Crystal record: Na2NCl (P-6m2)

This crystal was modelled from Li2NCl (P-6m2; itself made from LiO by substitution) by replacing Li by Na.

PBE: plane-wave DFT (VASP), gave the structure
PET-MAD-S 1.6: machine-learned potential, relaxed for itself

Computing times, on virtual CPUs of a shared server
Method | k-points | One run
PBE (VASP) | 11×11×3 | 1.8 min on 1 CPU
SCAN (VASP) | 11×11×3 | 5 min on 1 CPU
PET-MAD-S 1.6 | n/a | under 1 s on 1 CPU
One run is the wall time to compute the 8-atom cell from scratch, at fixed geometry with those k-points, plus any analysis of its bands, orbitals and charges, which differs between methods.

A machine-learned potential finds that this structure, once disturbed, distorts and gains at least 5 meV per atom. The density of states is a broadened average over interpolated bands, and can be 20% or more from the value at the Fermi level itself.

The crystal is hexagonal (P-6m2). Its primitive cell in fractional coordinates:
a, b, c = 3.943, 3.943, 11.646 Å; α, β, γ = 90°, 90°, 120°
Na 0.6667 0.3333 0.7046
Na 0.6667 0.3333 0.2954
Na 0 0 0
Na 0.3333 0.6667 0.5
N 0 0 0.4452
N 0 0 0.5548
Cl 0.3333 0.6667 0.8483
Cl 0.3333 0.6667 0.1517

At 0 K, PET-MAD-S 1.6 finds almost no stiffness against one strain.

Property | PBE | PET-MAD-S 1.6
Formation energy (eV/atom) | −0.836 | −1.011
Volume per atom (Å³) | 19.60 | 18.95
Density of states at E_F (states/eV per atom) | 0.28 | n/a

It has no band gap in PBE, and the states at the Fermi level are mainly N p.